Relaxed structures: TiV4Mo3

One point defect at a time was put into TiV4Mo3: Ti vacancy; Ti-on-V antisite. The perfect cell has 32 atoms. Its lattice was held, and the atoms relaxed.

TiV4Mo3 (P4/mmm), relaxed in PBEsol:
{"group": "P4/mmm", "cell": {"a": 4.299, "c": 6.104}, "sites": [["Mo", "1b", 0, 0, 0.5], ["Mo", "1c", 0.5, 0.5, 0], ["Mo", "1d", 0.5, 0.5, 0.5], ["Ti", "1a", 0, 0, 0], ["V", "4i", 0, 0.5, 0.2554]]}

A neutral Ti vacancy in TiV4Mo3 (P4/mmm), 32-atom cell, relaxed in r2SCAN:
{"group": "I4/mmm", "cell": {"a": 8.662, "c": 12.317}, "sites": [["Mo", "4d", 0, 0.5, 0.25], ["Mo", "4e", 0, 0, 0.2492], ["Mo", "8f", 0.25, 0.25, 0.25], ["Mo", "8h", 0.2475, 0.2475, 0.5], ["Ti", "2b", 0, 0, 0.5], ["Ti", "4c", 0, 0.5, 0], ["V", "16n", 0, 0.2434, 0.1228], ["V", "16n", 0, 0.2529, 0.3689]]}

A neutral Ti vacancy in TiV4Mo3 (P4/mmm), 32-atom cell, relaxed in PBEsol:
{"group": "I4/mmm", "cell": {"a": 8.598, "c": 12.208}, "sites": [["Mo", "4d", 0, 0.5, 0.25], ["Mo", "4e", 0, 0, 0.2496], ["Mo", "8f", 0.25, 0.25, 0.25], ["Mo", "8h", 0.2478, 0.2478, 0.5], ["Ti", "2b", 0, 0, 0.5], ["Ti", "4c", 0, 0.5, 0], ["V", "16n", 0, 0.2437, 0.1228], ["V", "16n", 0, 0.2527, 0.3699]]}

A neutral Ti-on-V antisite in TiV4Mo3 (P4/mmm), 32-atom cell, relaxed in r2SCAN (doubtful: the result may have an error that comes from the set-up or the analysis):
32
Lattice="0 8.6623 0 -8.6623 0 0 4.3311 4.3311 6.1583" pbc="T T T"
Ti -4.331 4.361 0.005
Mo -6.493 6.497 0.005
Mo -2.169 6.497 0.005
Ti -4.331 8.632 0.005
V -4.331 2.166 1.567
Ti 0 2.166 1.569
V -6.497 4.33 1.583
V -2.166 4.33 1.583
V -4.331 6.497 1.593
V 0 6.497 1.591
V -6.497 8.664 1.583
V -2.166 8.664 1.583
Mo -4.331 4.34 3.074
Mo 0 4.365 3.106
Mo -6.486 6.497 3.078
Mo -2.176 6.497 3.078
Mo 0 8.629 3.106
Mo -4.331 8.653 3.074
Mo -6.474 10.828 3.092
Mo -2.188 10.828 3.092
V -4.331 10.828 4.541
V -2.166 4.325 4.579
V 2.166 4.325 4.579
V -4.331 6.497 4.596
V 0 6.497 4.595
V -2.166 8.669 4.579
V 2.166 8.669 4.579
V 0 10.828 4.56
Mo -2.133 6.497 6.138
Mo 2.133 6.497 6.138
Ti -4.331 8.719 6.138
Ti -4.331 12.936 6.138

A neutral Ti-on-V antisite in TiV4Mo3 (P4/mmm), 32-atom cell, relaxed in PBEsol (doubtful: the result may have an error that comes from the set-up or the analysis):
32
Lattice="0 8.5984 0 -8.5984 0 0 4.2992 4.2992 6.1042" pbc="T T T"
Ti -4.299 4.317 0.006
Mo -6.446 6.449 0.005
Mo -2.153 6.449 0.005
Ti -4.299 8.581 0.006
V -4.299 2.15 1.55
Ti 0 2.15 1.555
V -6.448 4.299 1.561
V -2.151 4.299 1.561
V -4.299 6.449 1.564
V 0 6.449 1.563
V -6.448 8.599 1.561
V -2.151 8.599 1.561
Mo -4.299 4.307 3.048
Mo -6.439 6.449 3.05
Mo -2.16 6.449 3.05
Mo -4.299 8.591 3.048
Mo 0 4.33 3.076
Mo 0 8.568 3.076
Mo -6.428 10.748 3.065
Mo -2.17 10.748 3.065
V -2.15 4.295 4.547
V 2.15 4.295 4.547
V -2.15 8.603 4.547
V 2.15 8.603 4.547
V -4.299 10.748 4.521
V 0 10.748 4.537
V -4.299 6.449 4.557
V 0 6.449 4.552
Mo -2.122 6.449 6.087
Mo 2.122 6.449 6.087
Ti -4.299 8.642 6.084
Ti -4.299 12.854 6.084
